Relaxed structures: CdS

Biaxial strain was applied to CdS in the (0001) plane. Positive strain is tensile. The atoms and the rest of the lattice relaxed, so that the only stress is the imposed one.

CdS (R3m), +0.75% biaxial strain in the (0001) plane, relaxed in HSE06 (our DFT code):
{"group": "R3m", "cell": {"a": 4.199, "c": 50.505}, "sites": [["Cd", "3a", 0, 0, 0.1331], ["Cd", "3a", 0, 0, 0.2663], ["Cd", "3a", 0, 0, 0.3998], ["Cd", "3a", 0, 0, 0.533], ["Cd", "3a", 0, 0, 0.9998], ["S", "3a", 0, 0, 0.0504], ["S", "3a", 0, 0, 0.1837], ["S", "3a", 0, 0, 0.317], ["S", "3a", 0, 0, 0.4504], ["S", "3a", 0, 0, 0.5837]]}

CdS (R3m), +0.75% biaxial strain in the (0001) plane, relaxed in PBEsol (our DFT code):
{"group": "R3m", "cell": {"a": 4.154, "c": 49.992}, "sites": [["Cd", "3a", 0, 0, 0.1331], ["Cd", "3a", 0, 0, 0.2664], ["Cd", "3a", 0, 0, 0.3998], ["Cd", "3a", 0, 0, 0.5331], ["Cd", "3a", 0, 0, 0.9998], ["S", "3a", 0, 0, 0.0504], ["S", "3a", 0, 0, 0.1837], ["S", "3a", 0, 0, 0.317], ["S", "3a", 0, 0, 0.4504], ["S", "3a", 0, 0, 0.5837]]}

CdS (R3m), +0.75% biaxial strain in the (0001) plane, relaxed in r2SCAN (our DFT code):
{"group": "R3m", "cell": {"a": 4.194, "c": 50.412}, "sites": [["Cd", "3a", 0, 0, 0.1331], ["Cd", "3a", 0, 0, 0.2663], ["Cd", "3a", 0, 0, 0.3997], ["Cd", "3a", 0, 0, 0.533], ["Cd", "3a", 0, 0, 0.9998], ["S", "3a", 0, 0, 0.0504], ["S", "3a", 0, 0, 0.1837], ["S", "3a", 0, 0, 0.317], ["S", "3a", 0, 0, 0.4504], ["S", "3a", 0, 0, 0.5837]]}

CdS (R3m), +0.75% biaxial strain in the (0001) plane, relaxed in LDA (SIESTA):
{"group": "R3m", "cell": {"a": 4.114, "c": 49.543}, "sites": [["Cd", "3a", 0, 0, 0.0002], ["Cd", "3a", 0, 0, 0.4669], ["Cd", "3a", 0, 0, 0.6002], ["Cd", "3a", 0, 0, 0.7336], ["Cd", "3a", 0, 0, 0.8669], ["S", "3a", 0, 0, 0.4163], ["S", "3a", 0, 0, 0.5497], ["S", "3a", 0, 0, 0.683], ["S", "3a", 0, 0, 0.8163], ["S", "3a", 0, 0, 0.9497]]}

CdS (R3m), +1.5% biaxial strain in the (0001) plane, relaxed in HSE06 (our DFT code):
{"group": "R3m", "cell": {"a": 4.23, "c": 50.167}, "sites": [["Cd", "3a", 0, 0, 0.0004], ["Cd", "3a", 0, 0, 0.4672], ["Cd", "3a", 0, 0, 0.6004], ["Cd", "3a", 0, 0, 0.7339], ["Cd", "3a", 0, 0, 0.8671], ["S", "3a", 0, 0, 0.4161], ["S", "3a", 0, 0, 0.5494], ["S", "3a", 0, 0, 0.6828], ["S", "3a", 0, 0, 0.8161], ["S", "3a", 0, 0, 0.9494]]}

CdS (R3m), +1.5% biaxial strain in the (0001) plane, relaxed in PBEsol (our DFT code):
{"group": "R3m", "cell": {"a": 4.185, "c": 49.637}, "sites": [["Cd", "3a", 0, 0, 0.0004], ["Cd", "3a", 0, 0, 0.4672], ["Cd", "3a", 0, 0, 0.6005], ["Cd", "3a", 0, 0, 0.7339], ["Cd", "3a", 0, 0, 0.8671], ["S", "3a", 0, 0, 0.4161], ["S", "3a", 0, 0, 0.5494], ["S", "3a", 0, 0, 0.6828], ["S", "3a", 0, 0, 0.8161], ["S", "3a", 0, 0, 0.9494]]}

CdS (R3m), +1.5% biaxial strain in the (0001) plane, relaxed in r2SCAN (our DFT code):
{"group": "R3m", "cell": {"a": 4.225, "c": 50.048}, "sites": [["Cd", "3a", 0, 0, 0.1328], ["Cd", "3a", 0, 0, 0.2661], ["Cd", "3a", 0, 0, 0.3995], ["Cd", "3a", 0, 0, 0.5328], ["Cd", "3a", 0, 0, 0.9995], ["S", "3a", 0, 0, 0.0506], ["S", "3a", 0, 0, 0.1839], ["S", "3a", 0, 0, 0.3172], ["S", "3a", 0, 0, 0.4506], ["S", "3a", 0, 0, 0.5839]]}

CdS (R3m), +1.5% biaxial strain in the (0001) plane, relaxed in LDA (SIESTA):
{"group": "R3m", "cell": {"a": 4.145, "c": 49.162}, "sites": [["Cd", "3a", 0, 0, 0.1329], ["Cd", "3a", 0, 0, 0.2661], ["Cd", "3a", 0, 0, 0.3995], ["Cd", "3a", 0, 0, 0.5329], ["Cd", "3a", 0, 0, 0.9996], ["S", "3a", 0, 0, 0.0506], ["S", "3a", 0, 0, 0.1839], ["S", "3a", 0, 0, 0.3172], ["S", "3a", 0, 0, 0.4506], ["S", "3a", 0, 0, 0.5839]]}

CdS (R3m), +2.25% biaxial strain in the (0001) plane, relaxed in HSE06 (our DFT code):
{"group": "R3m", "cell": {"a": 4.262, "c": 49.829}, "sites": [["Cd", "3a", 0, 0, 0.1327], ["Cd", "3a", 0, 0, 0.2659], ["Cd", "3a", 0, 0, 0.3994], ["Cd", "3a", 0, 0, 0.5326], ["Cd", "3a", 0, 0, 0.9994], ["S", "3a", 0, 0, 0.0508], ["S", "3a", 0, 0, 0.1841], ["S", "3a", 0, 0, 0.3174], ["S", "3a", 0, 0, 0.4508], ["S", "3a", 0, 0, 0.5841]]}

CdS (R3m), +2.25% biaxial strain in the (0001) plane, relaxed in PBEsol (our DFT code):
{"group": "R3m", "cell": {"a": 4.216, "c": 49.279}, "sites": [["Cd", "3a", 0, 0, 0.1326], ["Cd", "3a", 0, 0, 0.2659], ["Cd", "3a", 0, 0, 0.3993], ["Cd", "3a", 0, 0, 0.5326], ["Cd", "3a", 0, 0, 0.9994], ["S", "3a", 0, 0, 0.0508], ["S", "3a", 0, 0, 0.1841], ["S", "3a", 0, 0, 0.3174], ["S", "3a", 0, 0, 0.4508], ["S", "3a", 0, 0, 0.5841]]}

CdS (R3m), +2.25% biaxial strain in the (0001) plane, relaxed in r2SCAN (our DFT code):
{"group": "R3m", "cell": {"a": 4.256, "c": 49.682}, "sites": [["Cd", "3a", 0, 0, 0.0007], ["Cd", "3a", 0, 0, 0.4674], ["Cd", "3a", 0, 0, 0.6007], ["Cd", "3a", 0, 0, 0.7342], ["Cd", "3a", 0, 0, 0.8674], ["S", "3a", 0, 0, 0.4159], ["S", "3a", 0, 0, 0.5492], ["S", "3a", 0, 0, 0.6826], ["S", "3a", 0, 0, 0.8158], ["S", "3a", 0, 0, 0.9491]]}

CdS (R3m), +2.25% biaxial strain in the (0001) plane, relaxed in LDA (SIESTA):
{"group": "R3m", "cell": {"a": 4.175, "c": 48.771}, "sites": [["Cd", "3a", 0, 0, 0.0007], ["Cd", "3a", 0, 0, 0.4674], ["Cd", "3a", 0, 0, 0.6007], ["Cd", "3a", 0, 0, 0.7341], ["Cd", "3a", 0, 0, 0.8674], ["S", "3a", 0, 0, 0.4159], ["S", "3a", 0, 0, 0.5492], ["S", "3a", 0, 0, 0.6826], ["S", "3a", 0, 0, 0.8159], ["S", "3a", 0, 0, 0.9491]]}

CdS (R3m), +2.25% biaxial strain in the (0001) plane, other dimensions held, relaxed in HSE06 (our DFT code):
{"group": "R3m", "cell": {"a": 4.262, "c": 50.845}, "sites": [["Cd", "3a", 0, 0, 0.133], ["Cd", "3a", 0, 0, 0.2662], ["Cd", "3a", 0, 0, 0.3997], ["Cd", "3a", 0, 0, 0.5329], ["Cd", "3a", 0, 0, 0.9997], ["S", "3a", 0, 0, 0.0505], ["S", "3a", 0, 0, 0.1838], ["S", "3a", 0, 0, 0.3171], ["S", "3a", 0, 0, 0.4505], ["S", "3a", 0, 0, 0.5837]]}

CdS (R3m), +2.25% biaxial strain in the (0001) plane, other dimensions held, relaxed in PBEsol (our DFT code):
{"group": "R3m", "cell": {"a": 4.216, "c": 50.347}, "sites": [["Cd", "3a", 0, 0, 0.133], ["Cd", "3a", 0, 0, 0.2663], ["Cd", "3a", 0, 0, 0.3997], ["Cd", "3a", 0, 0, 0.533], ["Cd", "3a", 0, 0, 0.9997], ["S", "3a", 0, 0, 0.0505], ["S", "3a", 0, 0, 0.1838], ["S", "3a", 0, 0, 0.3171], ["S", "3a", 0, 0, 0.4505], ["S", "3a", 0, 0, 0.5838]]}

CdS (R3m), +2.25% biaxial strain in the (0001) plane, other dimensions held, relaxed in r2SCAN (our DFT code):
{"group": "R3m", "cell": {"a": 4.256, "c": 50.781}, "sites": [["Cd", "3a", 0, 0, 0.0003], ["Cd", "3a", 0, 0, 0.4671], ["Cd", "3a", 0, 0, 0.6003], ["Cd", "3a", 0, 0, 0.7338], ["Cd", "3a", 0, 0, 0.867], ["S", "3a", 0, 0, 0.4162], ["S", "3a", 0, 0, 0.5495], ["S", "3a", 0, 0, 0.6829], ["S", "3a", 0, 0, 0.8162], ["S", "3a", 0, 0, 0.9495]]}

CdS (R3m), +2.25% biaxial strain in the (0001) plane, other dimensions held, relaxed in LDA (SIESTA):
{"group": "R3m", "cell": {"a": 4.175, "c": 49.913}, "sites": [["Cd", "3a", 0, 0, 0.0003], ["Cd", "3a", 0, 0, 0.467], ["Cd", "3a", 0, 0, 0.6003], ["Cd", "3a", 0, 0, 0.7337], ["Cd", "3a", 0, 0, 0.867], ["S", "3a", 0, 0, 0.4163], ["S", "3a", 0, 0, 0.5496], ["S", "3a", 0, 0, 0.6829], ["S", "3a", 0, 0, 0.8163], ["S", "3a", 0, 0, 0.9496]]}
